Tetragonal Yb2Ni4SnPb from first principles

This crystal was built from YbNi2Sn (Fm-3m) by rearranging the Sn and Yb atoms into a pattern of space group Pm-3m, then replacing 50% of the Sn by Pb in an ordered pattern. Relaxed with r2SCAN (VASP) in place of r2SCAN (our DFT code), this cell has proportions that differ by 3%, so its geometry is uncertain.

Method
Structure relaxed by r2SCAN in our DFT code. Relaxed separately: the hybrid HSE06 (our DFT code) and PBEsol (our DFT code).

Computing times, on virtual CPUs of a shared AMD EPYC server
Method | k-points | One run
r2SCAN (our DFT code) | 5×5×5 | 2 min on 2 CPUs
r2SCAN (VASP) | 5×5×5 | not given
PBEsol (our DFT code) | 5×5×5 | 48 s on 2 CPUs
rMS-RPBEl (VASP) | 5×5×5 | not given
HISS (our DFT code) | 5×5×5 | 4.4 min on 12 CPUs
HSE06 (our DFT code) | 5×5×5 | 2.7 min on 16 CPUs
One run is the wall time to compute the 16-atom cell from scratch, at fixed geometry with those k-points, plus any analysis of its bands, orbitals and charges, which differs between methods.

The properties listed below are for a state with no moment on Ni. r2SCAN (VASP): With the Yb_2 pseudopotential, volumes can be far from those in all-electron runs with the same functional: YbO's is 5% smaller and YbF2's over 10% smaller, while YbS's is 4% larger. HSE06 tends to make a metal's bands too wide and its moments too large, so a GGA is often nearer to measurement. The density of states is a broadened average over interpolated bands, and can be 20% or more from the value at the Fermi level itself. A review of the runs doubts the density of states from PBEsol (our DFT code) and r2SCAN (our DFT code), as the average over energy may be far from the value at the Fermi level itself, and can even change the other way.

Structure
The crystal is tetragonal (P4/mmm). Its primitive cell in POSCAR format:
Yb2Ni4SnPb
1.0
0 0 -6.4396
0 -6.5573 0
-6.5573 0 0
Ni Pb Sn Yb
8 2 2 4
Direct
0.7355 0.7223 0.7777
0.7355 0.2777 0.2223
0.2645 0.7223 0.2223
0.2645 0.2777 0.7777
0.2645 0.2777 0.2223
0.2645 0.7223 0.7777
0.7355 0.2777 0.7777
0.7355 0.7223 0.2223
0.5 0.5 0.5
0.5 0 0
0 0.5 0
0.5 0.5 0
0 0 0.5
0 0 0
0 0.5 0.5
0.5 0 0.5

Stability
At 0 K, the machine-learned potential PET-OMat-S finds no imaginary vibration at the zone centre.

Properties
Formation energy (eV/atom): r2SCAN gives −0.099, HSE06 gives −0.067, PBEsol gives −0.141
Volume per atom (Å³): r2SCAN gives 17.31, HSE06 gives 18.04, PBEsol gives 16.90
Density of states within 0.4 eV of E_F (states/eV per atom): r2SCAN gives 3.61, HSE06 gives 0.52, PBEsol gives 3.66

It has no band gap in r2SCAN. It has none in HISS or HSE06 either. In VASP, r2SCAN gives a formation energy of −0.155 eV/atom, a volume per atom of 16.95 Å³ and a density of states within 0.4 eV of E_F of 0.61 states/eV per atom.